Relaxed structures: TiRhZn

In TiRhZn, one Ti atom in 12 was replaced by Nb or Hf. All runs used one cell of 36 atoms, in which the atoms and the lattice relaxed.

TiRhZn (P-3m1), relaxed in PBEsol:
{"group": "P-3m1", "cell": {"a": 4.337, "c": 5.218}, "sites": [["Rh", "2d", "1/3", "2/3", 0.3001], ["Ti", "2d", "1/3", "2/3", 0.8102], ["Zn", "1a", 0, 0, 0], ["Zn", "1b", 0, 0, 0.5]]}

TiRhZn (P-3m1), relaxed in r2SCAN+D3(BJ)-ATM:
{"group": "P-3m1", "cell": {"a": 4.348, "c": 5.238}, "sites": [["Rh", "2d", "1/3", "2/3", 0.6998], ["Ti", "2d", "1/3", "2/3", 0.1897], ["Zn", "1a", 0, 0, 0], ["Zn", "1b", 0, 0, 0.5]]}

TiRhZn (P-3m1), relaxed in HSE06:
{"group": "P-3m1", "cell": {"a": 4.354, "c": 5.265}, "sites": [["Rh", "2d", "1/3", "2/3", 0.3011], ["Ti", "2d", "1/3", "2/3", 0.8118], ["Zn", "1a", 0, 0, 0], ["Zn", "1b", 0, 0, 0.5]]}

Nb substituting for Ti in TiRhZn (P-3m1), 1 in 12, relaxed in r2SCAN:
{"group": "P31m", "cell": {"a": 7.57, "c": 10.531}, "sites": [["Nb", "1a", 0, 0, 0.9003], ["Rh", "1a", 0, 0, 0.1456], ["Rh", "1a", 0, 0, 0.6415], ["Rh", "2b", "1/3", "2/3", 0.1511], ["Rh", "2b", "1/3", "2/3", 0.6494], ["Rh", "3c", 0, 0.6618, 0.8526], ["Rh", "3c", 0, 0.6655, 0.3504], ["Ti", "1a", 0, 0, 0.4025], ["Ti", "2b", "1/3", "2/3", 0.4062], ["Ti", "2b", "1/3", "2/3", 0.9057], ["Ti", "3c", 0, 0.6654, 0.5947], ["Ti", "3c", 0, 0.6659, 0.0963], ["Zn", "3c", 0, 0.3318, 0.4998], ["Zn", "3c", 0, 0.3323, 0.7493], ["Zn", "3c", 0, 0.3325, 0.2507], ["Zn", "3c", 0, 0.3364, 0.0014]]}

Nb substituting for Ti in TiRhZn (P-3m1), 1 in 12, relaxed in PBEsol:
{"group": "P31m", "cell": {"a": 7.529, "c": 10.461}, "sites": [["Nb", "1a", 0, 0, 0.8998], ["Rh", "1a", 0, 0, 0.1456], ["Rh", "1a", 0, 0, 0.6413], ["Rh", "2b", "1/3", "2/3", 0.1516], ["Rh", "2b", "1/3", "2/3", 0.6501], ["Rh", "3c", 0, 0.6613, 0.8521], ["Rh", "3c", 0, 0.6652, 0.3502], ["Ti", "1a", 0, 0, 0.402], ["Ti", "2b", "1/3", "2/3", 0.4063], ["Ti", "2b", "1/3", "2/3", 0.9059], ["Ti", "3c", 0, 0.6652, 0.5947], ["Ti", "3c", 0, 0.6658, 0.0963], ["Zn", "3c", 0, 0.3315, 0.4998], ["Zn", "3c", 0, 0.3317, 0.7493], ["Zn", "3c", 0, 0.3323, 0.2507], ["Zn", "3c", 0, 0.3362, 0.0014]]}

Nb substituting for Ti in TiRhZn (P-3m1), 1 in 12, relaxed in r2SCAN+D3(BJ)-ATM:
{"group": "P31m", "cell": {"a": 7.549, "c": 10.498}, "sites": [["Nb", "1a", 0, 0, 0.9003], ["Rh", "1a", 0, 0, 0.1459], ["Rh", "1a", 0, 0, 0.6416], ["Rh", "2b", "1/3", "2/3", 0.1514], ["Rh", "2b", "1/3", "2/3", 0.6499], ["Rh", "3c", 0, 0.3345, 0.3502], ["Rh", "3c", 0, 0.3384, 0.8522], ["Ti", "1a", 0, 0, 0.4025], ["Ti", "2b", "1/3", "2/3", 0.4062], ["Ti", "2b", "1/3", "2/3", 0.9058], ["Ti", "3c", 0, 0.3341, 0.0963], ["Ti", "3c", 0, 0.3346, 0.5946], ["Zn", "3c", 0, 0.6636, 0.0014], ["Zn", "3c", 0, 0.6675, 0.2507], ["Zn", "3c", 0, 0.6679, 0.7492], ["Zn", "3c", 0, 0.6682, 0.4997]]}

Nb substituting for Ti in TiRhZn (P-3m1), 1 in 12, relaxed in HSE06:
{"group": "P31m", "cell": {"a": 7.56, "c": 10.553}, "sites": [["Nb", "1a", 0, 0, 0.0975], ["Rh", "1a", 0, 0, 0.3573], ["Rh", "1a", 0, 0, 0.8537], ["Rh", "2b", "1/3", "2/3", 0.3504], ["Rh", "2b", "1/3", "2/3", 0.8487], ["Rh", "3c", 0, 0.663, 0.1477], ["Rh", "3c", 0, 0.6659, 0.6502], ["Ti", "1a", 0, 0, 0.5956], ["Ti", "2b", "1/3", "2/3", 0.0937], ["Ti", "2b", "1/3", "2/3", 0.5931], ["Ti", "3c", 0, 0.6655, 0.4066], ["Ti", "3c", 0, 0.6658, 0.9048], ["Zn", "3c", 0, 0.332, 0.5001], ["Zn", "3c", 0, 0.3326, 0.2505], ["Zn", "3c", 0, 0.3328, 0.7493], ["Zn", "3c", 0, 0.3367, 0.9989]]}

Hf substituting for Ti in TiRhZn (P-3m1), 1 in 12, relaxed in r2SCAN:
{"group": "P31m", "cell": {"a": 7.582, "c": 10.538}, "sites": [["Hf", "1a", 0, 0, 0.8993], ["Rh", "1a", 0, 0, 0.1524], ["Rh", "1a", 0, 0, 0.6405], ["Rh", "2b", "1/3", "2/3", 0.1516], ["Rh", "2b", "1/3", "2/3", 0.6509], ["Rh", "3c", 0, 0.6538, 0.8494], ["Rh", "3c", 0, 0.6651, 0.3499], ["Ti", "1a", 0, 0, 0.4034], ["Ti", "2b", "1/3", "2/3", 0.406], ["Ti", "2b", "1/3", "2/3", 0.9069], ["Ti", "3c", 0, 0.6651, 0.5944], ["Ti", "3c", 0, 0.6681, 0.096], ["Zn", "3c", 0, 0.331, 0.7476], ["Zn", "3c", 0, 0.3323, 0.4995], ["Zn", "3c", 0, 0.3337, 0.2511], ["Zn", "3c", 0, 0.3394, 0.0032]]}

Hf substituting for Ti in TiRhZn (P-3m1), 1 in 12, relaxed in PBEsol:
{"group": "P31m", "cell": {"a": 7.542, "c": 10.469}, "sites": [["Hf", "1a", 0, 0, 0.1007], ["Rh", "1a", 0, 0, 0.3595], ["Rh", "1a", 0, 0, 0.8474], ["Rh", "2b", "1/3", "2/3", 0.3487], ["Rh", "2b", "1/3", "2/3", 0.8481], ["Rh", "3c", 0, 0.335, 0.6503], ["Rh", "3c", 0, 0.3463, 0.1509], ["Ti", "1a", 0, 0, 0.5969], ["Ti", "2b", "1/3", "2/3", 0.0932], ["Ti", "2b", "1/3", "2/3", 0.594], ["Ti", "3c", 0, 0.332, 0.9039], ["Ti", "3c", 0, 0.3351, 0.4055], ["Zn", "3c", 0, 0.6606, 0.9969], ["Zn", "3c", 0, 0.6665, 0.7489], ["Zn", "3c", 0, 0.6679, 0.5005], ["Zn", "3c", 0, 0.6695, 0.2523]]}

Hf substituting for Ti in TiRhZn (P-3m1), 1 in 12, relaxed in r2SCAN+D3(BJ)-ATM:
{"group": "P31m", "cell": {"a": 7.561, "c": 10.506}, "sites": [["Hf", "1a", 0, 0, 0.1005], ["Rh", "1a", 0, 0, 0.3592], ["Rh", "1a", 0, 0, 0.8472], ["Rh", "2b", "1/3", "2/3", 0.3489], ["Rh", "2b", "1/3", "2/3", 0.8482], ["Rh", "3c", 0, 0.3348, 0.6503], ["Rh", "3c", 0, 0.3462, 0.1509], ["Ti", "1a", 0, 0, 0.5964], ["Ti", "2b", "1/3", "2/3", 0.0931], ["Ti", "2b", "1/3", "2/3", 0.594], ["Ti", "3c", 0, 0.3319, 0.904], ["Ti", "3c", 0, 0.3349, 0.4056], ["Zn", "3c", 0, 0.6606, 0.9968], ["Zn", "3c", 0, 0.6663, 0.7489], ["Zn", "3c", 0, 0.6677, 0.5005], ["Zn", "3c", 0, 0.6691, 0.2524]]}

Hf substituting for Ti in TiRhZn (P-3m1), 1 in 12, relaxed in HSE06:
{"group": "P31m", "cell": {"a": 7.574, "c": 10.562}, "sites": [["Hf", "1a", 0, 0, 0.9002], ["Rh", "1a", 0, 0, 0.1537], ["Rh", "1a", 0, 0, 0.6409], ["Rh", "2b", "1/3", "2/3", 0.152], ["Rh", "2b", "1/3", "2/3", 0.6511], ["Rh", "3c", 0, 0.3346, 0.3492], ["Rh", "3c", 0, 0.3465, 0.8488], ["Ti", "1a", 0, 0, 0.405], ["Ti", "2b", "1/3", "2/3", 0.4066], ["Ti", "2b", "1/3", "2/3", 0.9074], ["Ti", "3c", 0, 0.3315, 0.0954], ["Ti", "3c", 0, 0.335, 0.5936], ["Zn", "3c", 0, 0.6595, 0.0034], ["Zn", "3c", 0, 0.6661, 0.2511], ["Zn", "3c", 0, 0.6676, 0.4997], ["Zn", "3c", 0, 0.6687, 0.7475]]}
